Relaxed structures: ScAg2Al

Films of ScAg2Al with (110) faces were cut to different thicknesses. Each has the bulk's composition, and bare surfaces. The in-plane lattice was held at the bulk's, and all atoms relaxed.

The (110) surface of ScAg2Al (Fm-3m), 4.6 Å film, relaxed in PBEsol (Quantum ESPRESSO):
8
Lattice="4.6026 0 0 0 6.5091 0 0 0 15.3022" pbc="T T F"
Ag 0 1.767 6.44
Ag 0 4.742 6.44
Sc 2.301 0 6.515
Al 2.301 3.255 6.789
Al 0 0 8.513
Sc 0 3.255 8.788
Ag 2.301 1.487 8.862
Ag 2.301 5.022 8.862
